Relaxed structures: GaAl3O6

One point defect at a time was put into GaAl3O6: O vacancy (site 5 of 6); Al vacancy (site 1 of 3). The perfect cell has 30 atoms. Its lattice was held, and the atoms relaxed.

A neutral O vacancy (site 5 of 6) in GaAl3O6 (Cm), 30-atom cell, relaxed in PBE (VASP):
29
Lattice="-1.3966 -2.9662 5.5577 -4.6275 -1.4831 -5.5548 6.0241 -4.4493 -0.0029" pbc="T T T"
O 1.027 -4.446 -4.131
Al -3.168 -2.987 -3.827
O -1.341 -2.962 -3.1
O 2.752 -5.881 -2.422
O -3.326 -4.449 -2.409
Al -1.471 -4.428 -1.729
Al -1.458 -1.596 -1.669
O 0.432 -7.397 -1.449
O 0.43 -4.45 -1.447
Al 1.399 -5.918 -1.17
Al -4.659 -4.452 -1.165
Al 1.395 -2.982 -1.146
O 4.309 -4.45 -0.749
O -1.807 -5.916 -0.641
O -1.807 -3 -0.584
O 1.782 -5.921 0.578
O -4.267 -4.455 0.585
O 1.849 -2.968 0.578
Ga 4.66 -4.483 1.099
Ga -1.365 -5.882 1.154
Ga -1.685 -2.968 1.389
O -0.364 -1.527 1.428
O -0.354 -4.396 1.453
Al 1.445 -7.415 1.714
Al 1.465 -4.424 1.733
O 3.296 -4.449 2.426
O 1.352 -5.984 3.132
Al 3.178 -5.856 3.814
O -0.964 -4.472 4.114

A neutral Al vacancy (site 1 of 3) in GaAl3O6 (Cm), 30-atom cell, spin-polarized, relaxed in PBE (VASP):
29
Lattice="-1.3966 -2.9662 5.5577 -4.6275 -1.4831 -5.5548 6.0241 -4.4493 -0.0029" pbc="T T T"
O 1.048 -4.436 -4.037
Al -3.129 -2.928 -3.789
O -1.308 -2.999 -3.163
O -3.189 -1.497 -2.529
O -3.336 -4.444 -2.417
Al -1.497 -4.456 -1.8
Al -1.47 -1.493 -1.788
O 0.264 -7.512 -1.397
O 0.299 -4.38 -1.426
Al -4.653 -4.422 -1.165
Al 1.363 -2.992 -1.131
O -1.863 -5.919 -0.672
O -1.767 -2.973 -0.668
O 4.289 -4.438 -0.638
O -4.237 -4.443 0.556
O 1.764 -2.958 0.606
O 1.892 -5.943 0.763
Ga -1.371 -5.937 1.081
Ga -1.37 -2.963 1.121
Ga 4.667 -4.449 1.18
O -0.338 -4.459 1.414
O -0.353 -1.488 1.531
Al 1.474 -7.483 1.814
Al 1.455 -4.406 1.778
O 3.271 -4.451 2.425
O -2.718 -2.923 2.405
O 1.29 -5.946 3.203
Al 3.106 -5.907 3.768
O -0.977 -4.45 4.114
